Relaxed structures: Cs2AuF4

In Cs2AuF4, every F atom was replaced by O, Cl or Br. Each began in the structure of Cs2AuF4, and the atoms and the lattice relaxed within its symmetry.

Cs2AuO4 (I4/mmm), held on the lattice of Cs2AuF4, relaxed in PBEsol (VASP):
{"group": "I4/mmm", "cell": {"a": 4.685, "c": 13.791}, "sites": [["Au", "2a", 0, 0, 0], ["Cs", "4e", 0, 0, 0.3606], ["O", "4c", 0, 0.5, 0], ["O", "4e", 0, 0, 0.1361]]}
